Relaxed structures: AgNaBr2

In AgNaBr2, one Br atom in 14 was replaced by S, Se or I. All runs used one cell of 28 atoms, in which the atoms and the lattice relaxed.

S substituting for Br in AgNaBr2 (R-3m), 1 in 14, spin-polarized, relaxed in PBEsol (VASP):
{"group": "R3", "cell": {"a": 10.882, "c": 19.653}, "sites": [["Ag", "3a", 0, 0, 0.3582], ["Ag", "9b", 0.05, 0.2402, 0.025], ["Ag", "9b", 0.1577, 0.7084, 0.3493], ["Br", "3a", 0, 0, 0.1031], ["Br", "9b", 0.0431, 0.244, 0.7731], ["Br", "9b", 0.0468, 0.2364, 0.278], ["Br", "9b", 0.1278, 0.6985, 0.0985], ["Br", "9b", 0.1449, 0.7164, 0.6125], ["Na", "3a", 0, 0, 0.855], ["Na", "9b", 0.0394, 0.2236, 0.5272], ["Na", "9b", 0.1418, 0.7146, 0.8572], ["S", "3a", 0, 0, 0.6212]]}

Se substituting for Br in AgNaBr2 (R-3m), 1 in 14, spin-polarized, relaxed in PBEsol (VASP):
{"group": "R3", "cell": {"a": 10.924, "c": 19.715}, "sites": [["Ag", "3a", 0, 0, 0.6425], ["Ag", "9b", 0.0441, 0.8177, 0.3139], ["Ag", "9b", 0.1435, 0.4285, 0.6428], ["Br", "3a", 0, 0, 0.8972], ["Br", "9b", 0.0342, 0.7967, 0.5679], ["Br", "9b", 0.0477, 0.8113, 0.0551], ["Br", "9b", 0.1331, 0.4201, 0.8938], ["Br", "9b", 0.143, 0.4307, 0.3884], ["Na", "3a", 0, 0, 0.1461], ["Na", "9b", 0.0461, 0.8084, 0.8092], ["Na", "9b", 0.1453, 0.437, 0.1411], ["Se", "3a", 0, 0, 0.3777]]}

I substituting for Br in AgNaBr2 (R-3m), 1 in 14, relaxed in PBEsol (VASP):
{"group": "R3", "cell": {"a": 11.015, "c": 19.798}, "sites": [["Ag", "3a", 0, 0, 0.3572], ["Ag", "9b", 0.0459, 0.2357, 0.0234], ["Ag", "9b", 0.1392, 0.717, 0.3581], ["Br", "3a", 0, 0, 0.1027], ["Br", "9b", 0.0441, 0.2358, 0.2792], ["Br", "9b", 0.0535, 0.2434, 0.7701], ["Br", "9b", 0.1426, 0.7136, 0.1021], ["Br", "9b", 0.1437, 0.7119, 0.6113], ["I", "3a", 0, 0, 0.6153], ["Na", "3a", 0, 0, 0.8557], ["Na", "9b", 0.05, 0.2482, 0.5208], ["Na", "9b", 0.1416, 0.7109, 0.8581]]}
